Relaxed structures: RuGe

A uniaxial stress strained RuGe along [001]. Positive strain is tensile. The atoms and the rest of the lattice relaxed, so that the only stress is the imposed one.

RuGe (P213), relaxed in LDA (VASP):
{"group": "P2_13", "cell": {"a": 4.814}, "sites": [["Ge", "4a", 0.1631, 0.8369, 0.3369], ["Ru", "4a", 0.1297, 0.6297, 0.8703]]}

RuGe (P213), relaxed in r2SCAN+rVV10 (VASP):
{"group": "P2_13", "cell": {"a": 4.851}, "sites": [["Ge", "4a", 0.1638, 0.8362, 0.3362], ["Ru", "4a", 0.1274, 0.6274, 0.8726]]}

RuGe (P213), -0.75% uniaxial strain along [001], relaxed in r2SCAN (VASP):
{"group": "P2_12_12_1", "cell": {"a": 4.821, "b": 4.87, "c": 4.871}, "sites": [["Ge", "4a", 0.1622, 0.8362, 0.3347], ["Ru", "4a", 0.1281, 0.6265, 0.8716]]}

RuGe (P213), -0.75% uniaxial strain along [001], relaxed in PBEsol (GPAW):
{"group": "P2_12_12_1", "cell": {"a": 4.793, "b": 4.842, "c": 4.843}, "sites": [["Ge", "4a", 0.1615, 0.8372, 0.336], ["Ru", "4a", 0.1307, 0.6292, 0.8692]]}

RuGe (P213), -0.75% uniaxial strain along [001], relaxed in LDA (VASP):
{"group": "P2_12_12_1", "cell": {"a": 4.778, "b": 4.827, "c": 4.828}, "sites": [["Ge", "4a", 0.1617, 0.8369, 0.3357], ["Ru", "4a", 0.1304, 0.6288, 0.8696]]}

RuGe (P213), +0.75% uniaxial strain along [001], relaxed in r2SCAN (VASP):
{"group": "P2_12_12_1", "cell": {"a": 4.843, "b": 4.844, "c": 4.893}, "sites": [["Ge", "4a", 0.1639, 0.8376, 0.3344], ["Ru", "4a", 0.1285, 0.6266, 0.8731]]}

RuGe (P213), +0.75% uniaxial strain along [001], relaxed in PBEsol (GPAW):
{"group": "P2_12_12_1", "cell": {"a": 4.816, "b": 4.817, "c": 4.866}, "sites": [["Ge", "4a", 0.1628, 0.8383, 0.3358], ["Ru", "4a", 0.1309, 0.6292, 0.8706]]}

RuGe (P213), +0.75% uniaxial strain along [001], relaxed in LDA (VASP):
{"group": "P2_12_12_1", "cell": {"a": 4.8, "b": 4.801, "c": 4.85}, "sites": [["Ge", "4a", 0.1631, 0.8382, 0.3354], ["Ru", "4a", 0.1306, 0.6289, 0.8709]]}

RuGe (P213), +1.5% uniaxial strain along [001], relaxed in r2SCAN (VASP):
{"group": "P2_12_12_1", "cell": {"a": 4.829, "b": 4.832, "c": 4.93}, "sites": [["Ge", "4a", 0.1639, 0.8391, 0.3329], ["Ru", "4a", 0.1294, 0.6257, 0.8737]]}

RuGe (P213), +1.5% uniaxial strain along [001], relaxed in PBEsol (GPAW):
{"group": "P2_12_12_1", "cell": {"a": 4.801, "b": 4.805, "c": 4.902}, "sites": [["Ge", "4a", 0.1627, 0.8396, 0.3342], ["Ru", "4a", 0.1318, 0.6284, 0.8711]]}

RuGe (P213), +1.5% uniaxial strain along [001], relaxed in LDA (VASP):
{"group": "P2_12_12_1", "cell": {"a": 4.785, "b": 4.79, "c": 4.886}, "sites": [["Ge", "4a", 0.163, 0.8395, 0.3339], ["Ru", "4a", 0.1315, 0.628, 0.8714]]}

RuGe (P213), +1.5% uniaxial strain along [001], relaxed in r2SCAN+rVV10 (VASP):
{"group": "P2_12_12_1", "cell": {"a": 4.823, "b": 4.827, "c": 4.924}, "sites": [["Ge", "4a", 0.1638, 0.8389, 0.333], ["Ru", "4a", 0.1292, 0.6256, 0.8737]]}

RuGe (P213), +1.5% uniaxial strain along [001], other dimensions held, relaxed in r2SCAN (VASP):
{"group": "P2_12_12_1", "cell": {"a": 4.857, "b": 4.857, "c": 4.93}, "sites": [["Ge", "4a", 0.1645, 0.8379, 0.3332], ["Ru", "4a", 0.1278, 0.6251, 0.8746]]}

RuGe (P213), +1.5% uniaxial strain along [001], other dimensions held, relaxed in PBEsol (GPAW):
{"group": "P2_12_12_1", "cell": {"a": 4.829, "b": 4.829, "c": 4.902}, "sites": [["Ge", "4a", 0.1633, 0.8386, 0.3346], ["Ru", "4a", 0.1303, 0.6278, 0.8719]]}

RuGe (P213), +1.5% uniaxial strain along [001], other dimensions held, relaxed in LDA (VASP):
{"group": "P2_12_12_1", "cell": {"a": 4.814, "b": 4.814, "c": 4.886}, "sites": [["Ge", "4a", 0.1636, 0.8384, 0.3342], ["Ru", "4a", 0.1299, 0.6274, 0.8723]]}
